Relaxed structures: In7Te

One point defect at a time was put into In7Te: In-on-Te antisite; In interstitial; N interstitial. The perfect cell has 32 atoms. Its lattice was held, and the atoms relaxed.

A neutral In-on-Te antisite in In7Te (Fm-3m), 32-atom cell, relaxed in r2SCAN:
{"group": "Pm-3m", "cell": {"a": 9.617}, "sites": [["In", "1a", 0, 0, 0], ["In", "1b", 0.5, 0.5, 0.5], ["In", "3c", 0, 0.5, 0.5], ["In", "12i", 0, 0.2524, 0.2524], ["In", "12j", 0.2536, 0.2536, 0.5], ["Te", "3d", 0, 0, 0.5]]}

A neutral In-on-Te antisite in In7Te (Fm-3m), 32-atom cell, relaxed in PBEsol:
{"group": "Pm-3m", "cell": {"a": 9.483}, "sites": [["In", "1a", 0, 0, 0], ["In", "1b", 0.5, 0.5, 0.5], ["In", "3c", 0, 0.5, 0.5], ["In", "12i", 0, 0.2516, 0.2516], ["In", "12j", 0.2524, 0.2524, 0.5], ["Te", "3d", 0, 0, 0.5]]}

A neutral In interstitial in In7Te (Fm-3m), 32-atom cell, relaxed in r2SCAN:
{"group": "P4mm", "cell": {"a": 9.617, "c": 9.617}, "sites": [["In", "1a", 0, 0, 0.0048], ["In", "1b", 0.5, 0.5, 0.0908], ["In", "1b", 0.5, 0.5, 0.7917], ["In", "2c", 0, 0.5, 0.4778], ["In", "4d", 0.2494, 0.2494, 0.4993], ["In", "4d", 0.2615, 0.2615, 0.9884], ["In", "4e", 0, 0.2366, 0.7602], ["In", "4e", 0, 0.2409, 0.2411], ["In", "4f", 0.1956, 0.5, 0.7313], ["In", "4f", 0.2314, 0.5, 0.2571], ["Te", "1a", 0, 0, 0.5032], ["Te", "1b", 0.5, 0.5, 0.4708], ["Te", "2c", 0, 0.5, 0.0119]]}

A neutral In interstitial in In7Te (Fm-3m), 32-atom cell, relaxed in PBEsol:
{"group": "P4mm", "cell": {"a": 9.483, "c": 9.483}, "sites": [["In", "1a", 0, 0, 0.0033], ["In", "1b", 0.5, 0.5, 0.0928], ["In", "1b", 0.5, 0.5, 0.795], ["In", "2c", 0, 0.5, 0.4809], ["In", "4d", 0.2495, 0.2495, 0.4998], ["In", "4d", 0.2604, 0.2604, 0.991], ["In", "4e", 0, 0.2365, 0.7561], ["In", "4e", 0, 0.2423, 0.2412], ["In", "4f", 0.1983, 0.5, 0.7332], ["In", "4f", 0.2305, 0.5, 0.2571], ["Te", "1a", 0, 0, 0.4964], ["Te", "1b", 0.5, 0.5, 0.4722], ["Te", "2c", 0, 0.5, 0.0073]]}

A neutral N interstitial in In7Te (Fm-3m), 32-atom cell, relaxed in r2SCAN:
{"group": "P4mm", "cell": {"a": 9.617, "c": 9.617}, "sites": [["In", "1a", 0, 0, 0.0018], ["In", "1b", 0.5, 0.5, 0.0617], ["In", "2c", 0, 0.5, 0.5116], ["In", "4d", 0.2375, 0.2375, 0.0092], ["In", "4d", 0.2613, 0.2613, 0.5166], ["In", "4e", 0, 0.2395, 0.7368], ["In", "4e", 0, 0.2666, 0.2468], ["In", "4f", 0.2313, 0.5, 0.2456], ["In", "4f", 0.2703, 0.5, 0.7547], ["N", "1b", 0.5, 0.5, 0.8382], ["Te", "1a", 0, 0, 0.4331], ["Te", "1b", 0.5, 0.5, 0.4555], ["Te", "2c", 0, 0.5, 0.9489]]}

A neutral N interstitial in In7Te (Fm-3m), 32-atom cell, relaxed in PBEsol:
{"group": "P4mm", "cell": {"a": 9.483, "c": 9.483}, "sites": [["In", "1a", 0, 0, 0.9979], ["In", "1b", 0.5, 0.5, 0.0525], ["In", "2c", 0, 0.5, 0.5093], ["In", "4d", 0.2436, 0.2436, 0.9998], ["In", "4d", 0.2561, 0.2561, 0.5039], ["In", "4e", 0, 0.2463, 0.7419], ["In", "4e", 0, 0.2539, 0.2474], ["In", "4f", 0.2342, 0.5, 0.2471], ["In", "4f", 0.263, 0.5, 0.7498], ["N", "1b", 0.5, 0.5, 0.8253], ["Te", "1a", 0, 0, 0.4765], ["Te", "1b", 0.5, 0.5, 0.462], ["Te", "2c", 0, 0.5, 0.9791]]}
